Relaxed structures: Bi2Te2S

A uniaxial stress strained a sheet of Bi2Te2S along a shortest lattice vector. Positive strain is tensile. The atoms and the rest of the lattice relaxed, so that the only stress is the imposed one.

A sheet of Bi2Te2S, relaxed in PBE (GPAW):
5
Lattice="4.2805 0 0 -2.1402 3.707 0 0 0 20.0076" pbc="T T F"
Te 2.14 1.236 6.459
Bi 0 2.471 8.247
S 0 0 10.004
Bi 2.14 1.236 11.761
Te 0 2.471 13.548

A sheet of Bi2Te2S, relaxed in RPBE+D3 (VASP):
5
Lattice="4.2839 0 0 -2.142 3.71 0 0 0 20.0076" pbc="T T F"
Te 2.142 1.237 6.447
Bi 0 2.473 8.244
S 0 0 10.004
Bi 2.142 1.237 11.763
Te 0 2.473 13.56

A sheet of Bi2Te2S, relaxed in r2SCAN (VASP):
5
Lattice="4.2701 0 0 -2.1351 3.698 0 0 0 20.0076" pbc="T T F"
Te 2.135 1.233 6.481
Bi 0 2.465 8.253
S 0 0 10.004
Bi 2.135 1.233 11.755
Te 0 2.465 13.526

A sheet of Bi2Te2S, +1.2% uniaxial strain along a shortest lattice vector, relaxed in PBE (GPAW):
5
Lattice="4.3318 0 0 -2.1659 3.6968 0 0 0 20.0076" pbc="T T F"
Te 2.166 1.254 6.476
Bi 0 2.473 8.255
S 0 0 10.004
Bi 2.166 1.224 11.752
Te 0 2.442 13.531

A sheet of Bi2Te2S, +2.4% uniaxial strain along a shortest lattice vector, relaxed in PBE (GPAW):
5
Lattice="4.3832 0 0 -2.1916 3.686 0 0 0 20.0076" pbc="T T F"
Te 2.192 1.273 6.494
Bi 0 2.474 8.264
S 0 0 10.004
Bi 2.192 1.212 11.744
Te 0 2.413 13.514

A sheet of Bi2Te2S, +3.6% uniaxial strain along a shortest lattice vector, relaxed in PBE (GPAW):
5
Lattice="4.4345 0 0 -2.2173 3.6752 0 0 0 20.0076" pbc="T T F"
Te 2.217 1.291 6.511
Bi 0 2.474 8.272
S 0 0 10.004
Bi 2.217 1.202 11.736
Te 0 2.385 13.497

A sheet of Bi2Te2S, +3.6% uniaxial strain along a shortest lattice vector, relaxed in RPBE+D3 (VASP):
5
Lattice="4.4382 0 0 -2.2191 3.6769 0 0 0 20.0076" pbc="T T F"
Te 2.219 1.29 6.497
Bi 0 2.47 8.267
S 0 0 10.004
Bi 2.219 1.206 11.74
Te 0 2.387 13.511

A sheet of Bi2Te2S, +3.6% uniaxial strain along a shortest lattice vector, relaxed in r2SCAN (VASP):
5
Lattice="4.4239 0 0 -2.2119 3.6664 0 0 0 20.0076" pbc="T T F"
Te 2.212 1.287 6.533
Bi 0 2.468 8.277
S 0 0 10.004
Bi 2.212 1.198 11.73
Te 0 2.379 13.475

A sheet of Bi2Te2S, +3.6% uniaxial strain along a shortest lattice vector, other dimensions held, relaxed in PBE (GPAW):
5
Lattice="4.4345 0 0 -2.2173 3.707 0 0 0 20.0076" pbc="T T F"
Te 2.217 1.287 6.527
Bi 0 2.489 8.28
S 0 0 10.004
Bi 2.217 1.218 11.728
Te 0 2.42 13.481
